Pt3Al4 (C2/m)

This crystal was built from Ni3Al4 (C2/m; itself made from Ni3Sn4 by substitution) by replacing Ni by Ir, then replacing Ir by Pt.

Method
The geometry is from PBE (420 eV cutoff) under symmetry constraints.

Computing times, on virtual CPUs of a shared Intel Xeon (Granite Rapids) server
Method | k-points | One run
PBE | 10×10×8 | 2.5 min on 2 CPUs
r2SCAN | 10×10×8 | 4.8 min on 2 CPUs
One run is the wall time to compute the 7-atom cell from scratch, at fixed geometry with those k-points, plus any analysis of its bands, orbitals and charges, which differs between methods.

The cell's proportions changed by 36% as it relaxed. The density of states is a broadened average over interpolated bands, and can be 20% or more from the value at the Fermi level itself.

Structure
Monoclinic, C2/m (No. 12), with a = 12.076 Å, b = 3.669 Å, c = 6.070 Å, β = 112.4°
Al 4i (0.5800, 0, 0.306), 4i (0.1605, 0, 0.836)
Pt 2a (0, 0, 0), 4i (0.2471, 0, 0.307)

Properties
Formation energy (eV/atom): PBE gives −0.757
Volume per atom (Å³): PBE gives 17.76
Density of states within 0.4 eV of E_F (states/eV per atom): PBE gives 0.36

It has no band gap in PBE. The machine-learned potential MACE-MPA-0 has no result, as it relaxes the crystal to another structure.